Cubic K2AgMnF6 from first principles

The starting structure is Materials Project mp-1112281.

VASP relaxed the atoms and the lattice in PBE+U, with PBE PAW potentials (F, K_sv, Mn_pv, Ag), a 520 eV cutoff, Gaussian smearing of 0.05 eV, U = 3.9 eV on Mn d and 5×5×5 k-points along the computed cell's own vectors. r2SCAN was run once at that geometry, with no U, from the same starting spins. The spins are collinear and spin–orbit coupling is left out, so no moment has an orbital part. An atom's moment is the part within a sphere round it, so the atoms' moments needn't add up to the cell's. In a test, such moments on V to Ni lay typically 0.2 to 0.4 μB from measured ordered moments. In a test, a search of spin orders like the one below ended with antiparallel spins for three in four known antiferromagnets, and with parallel ones for seven in eight ferromagnets.

Computing times, on virtual CPUs of a shared server
Method | k-points | Work | Runs | Total CPU time
PBE+U (VASP) | 5×5×5 | 1 cell of 10 atoms, relaxed | 7 | 2.8 h
r2SCAN (VASP) | 5×5×5 | 1 cell of 10 atoms, fixed geometry | 1 | 11 min
A total includes any relaxation, mostly from another method's geometry, and further runs for band edges, spin states, other properties or references, whose cells and meshes can differ.

A machine-learned potential finds that the relaxed structure, once disturbed, distorts and gains about 16 meV per atom or more. In a metal, r2SCAN tends to overstate moments. The PBE+U formation energy is against the pure elements, each relaxed by the same method but with no U on Mn. It includes the fitted corrections of Wang et al. (2021) that the Materials Project uses: −0.462 eV for each F and −1.668 eV for each Mn. In a test on known compounds, such values lay typically 0.05 eV per atom from measured enthalpies, and over 0.18 in one case of ten. It doesn't show whether the crystal is stable against other compounds.

The crystal is cubic, Fm-3m (No. 225), with a = 8.651 Å. These and the sites are of the conventional cell, and the computed one has 10 atoms.

Element | Site | Position | Spin moment in PBE+U (μB) | Spin moment in r2SCAN (μB)
F | 24e | 0, 0, 0.2329 | −0.02 | 0.00
K | 8c | 1/4, 1/4, 1/4 | 0.00 | 0.00
Mn | 4a | 0, 0, 0 | 4.24 | 4.04
Ag | 4b | 0, 0, 1/2 | −0.24 | −0.18

Property | Method and value
Net spin moment of the 10-atom cell | PBE+U gives 4.00 μB, r2SCAN gives 4.00 μB
Formation energy | PBE+U gives −2.618 eV/atom
Volume | PBE+U gives 16.18 Å³ per atom

In PBE+U the state given has parallel spins, and no gap or one of under 0.1 eV. Its spins started with sizes of 5 μB on Mn. The crystal was first relaxed from a start with parallel spins, and two other patterns of signs were then tried at that geometry. The first state is the one given. The nearest other had antiparallel spins that cancel, and lay 82 meV per atom of Mn above it. An order that wasn't tried may lie lower. The relaxation kept the symmetry of the atoms and their starting spins. Any distortions of under 0.02 Å were then averaged out.